Relaxed structures: InAl3P2As2

One point defect at a time was put into InAl3P2As2: Al vacancy (site 2 of 3); P interstitial. The perfect cell has 32 atoms. Its lattice was held, and the atoms relaxed.

InAl3P2As2 (Pm), relaxed in r2SCAN:
{"group": "Pm", "cell": {"a": 6.951, "b": 4.013, "c": 6.967, "beta": 109.37}, "sites": [["Al", "1a", 0.0023, 0, 0.0073], ["Al", "1a", 0.4962, 0, 0.4915], ["Al", "1b", 0.5027, 0.5, 0.0066], ["As", "1a", 0.8636, 0, 0.6377], ["As", "1b", 0.3918, 0.5, 0.6311], ["In", "1b", 0.9987, 0.5, 0.4927], ["P", "1a", 0.3749, 0, 0.1244], ["P", "1b", 0.8697, 0.5, 0.1085]]}

InAl3P2As2 (Pm), relaxed in PBEsol:
{"group": "Pm", "cell": {"a": 6.932, "b": 4.008, "c": 6.95, "beta": 109.32}, "sites": [["Al", "1a", 0.0028, 0, 0.0083], ["Al", "1a", 0.4955, 0, 0.4904], ["Al", "1b", 0.5028, 0.5, 0.007], ["As", "1a", 0.8636, 0, 0.6379], ["As", "1b", 0.3918, 0.5, 0.631], ["In", "1b", 0.9986, 0.5, 0.4927], ["P", "1a", 0.3749, 0, 0.1238], ["P", "1b", 0.87, 0.5, 0.1088]]}

A neutral Al vacancy (site 2 of 3) in InAl3P2As2 (Pm), 32-atom cell, relaxed in r2SCAN:
31
Lattice="4.6533 0 6.563 -2.314 8.0268 6.5541 -2.314 -8.0268 6.5541" pbc="T T T"
Al -0.02 0 0.063
In 1.249 -1.935 6.301
In 1.249 1.935 6.301
As -0.101 -3.948 7.361
As -0.093 0 7.403
As -0.101 3.948 7.361
Al 0.094 -3.994 9.808
Al 3.434 -2.025 9.752
Al 3.434 2.025 9.752
Al 0.094 3.994 9.808
Al -3.47 -1.95 9.908
Al 0.095 0 9.853
Al -3.47 1.95 9.908
As -1.094 -6.132 10.225
As -1.094 6.132 10.225
P 2.356 -4.022 10.645
P 2.363 0 10.637
P 2.356 4.022 10.645
As -1.108 -1.999 10.655
As -1.108 1.999 10.655
Al 2.244 -3.985 13.081
Al 2.277 0 13.095
Al 2.244 3.985 13.081
In -1.174 -1.877 13.296
In -1.174 1.877 13.296
P 1.225 -5.999 13.903
P 1.225 5.999 13.903
P 1.26 -1.975 14.033
P 1.26 1.975 14.033
As -2.668 0 14.742
P 0.198 0 17.389

A neutral Al vacancy (site 2 of 3) in InAl3P2As2 (Pm), 32-atom cell, relaxed in PBEsol:
31
Lattice="4.6449 0 6.55 -2.3049 8.0161 6.5376 -2.3049 -8.0161 6.5376" pbc="T T T"
Al 0.001 0 0.062
In 1.258 -1.93 6.278
In 1.258 1.93 6.278
As -0.09 -3.948 7.338
As -0.09 3.948 7.338
As -0.087 0 7.383
Al 3.433 -2.023 9.732
Al 3.433 2.023 9.732
Al 0.101 -3.992 9.788
Al 0.104 0 9.832
Al 0.101 3.992 9.788
Al -3.467 -1.94 9.882
Al -3.467 1.94 9.882
As -1.071 -6.151 10.187
As -1.071 6.151 10.187
P 2.36 -4.017 10.62
As -1.107 -1.995 10.634
P 2.369 0 10.614
As -1.107 1.995 10.634
P 2.36 4.017 10.62
Al 2.241 -3.979 13.049
Al 2.241 3.979 13.049
Al 2.273 0 13.062
In -1.169 -1.85 13.268
In -1.169 1.85 13.268
P 1.235 -5.996 13.869
P 1.235 5.996 13.869
P 1.262 -1.972 14.001
P 1.262 1.972 14.001
As -2.66 0 14.774
P 0.145 0 17.328

A neutral P interstitial in InAl3P2As2 (Pm), 32-atom cell, spin-polarized, relaxed in r2SCAN:
33
Lattice="4.6533 0 6.563 -2.314 8.0268 6.5541 -2.314 -8.0268 6.5541" pbc="T T T"
As 1.136 -1.967 4.03
Al -2.238 -4.298 6.344
In 1.193 -1.97 6.601
In 1.16 2.021 6.598
Al 4.545 0.076 6.706
As -0.118 -3.993 7.478
P 3.564 -1.948 7.476
As -0.174 0.011 7.461
As -0.089 4.055 7.526
Al 3.449 2.1 9.848
Al 0.067 -7.996 9.945
Al 0.052 -4.008 9.893
Al 3.43 -1.961 9.86
Al 0.046 0.058 9.863
Al 0.038 4.053 9.937
Al -3.621 -1.967 10.256
P 2.384 -4.085 10.511
As -1.174 -5.985 10.58
As -1.175 -1.97 10.566
P 2.342 0.114 10.578
As -1.173 2.032 10.578
P 2.289 4.013 10.798
P 1.478 -2.202 12.939
Al 2.269 0.084 13.007
In -1.161 -1.942 13.172
In -1.06 2.05 13.159
Al 2.282 4.097 13.204
P 1.324 2.081 13.94
P 1.21 -5.975 14.03
As -2.447 0.091 14.081
P 0.897 -1.16 14.7
Al 1.16 1.947 16.318
P -0.03 0.11 17.436

A neutral P interstitial in InAl3P2As2 (Pm), 32-atom cell, spin-polarized, relaxed in PBEsol:
33
Lattice="4.6449 0 6.55 -2.3049 8.0161 6.5376 -2.3049 -8.0161 6.5376" pbc="T T T"
As 1.138 -1.966 4.021
Al -2.23 -4.291 6.334
In 1.198 -1.969 6.588
In 1.151 2.007 6.577
Al 4.531 0.081 6.698
As -0.177 0.002 7.448
As -0.114 -3.982 7.476
P 3.556 -1.94 7.469
P 3.505 2.053 7.459
As -0.086 4.041 7.51
Al 0.059 0.06 9.85
Al 3.45 2.1 9.825
Al 0.092 -7.994 9.922
Al 0.074 -4.001 9.892
Al 3.422 -1.961 9.853
Al 0.05 4.044 9.92
As -1.157 -5.985 10.548
P 2.399 -4.085 10.493
As -1.166 -1.967 10.531
P 2.35 0.115 10.551
As -1.166 2.029 10.558
P 2.293 4 10.778
P 1.456 -2.191 12.876
Al 2.267 0.091 12.964
In -1.169 -1.944 13.133
In -1.05 2.055 13.132
Al 2.279 4.102 13.178
P 1.33 2.079 13.903
As -2.432 0.096 14.046
P 0.873 -1.126 14.654
Al 1.167 1.927 16.273
Al 1.036 -1.973 16.768
P -0.008 0.104 17.398
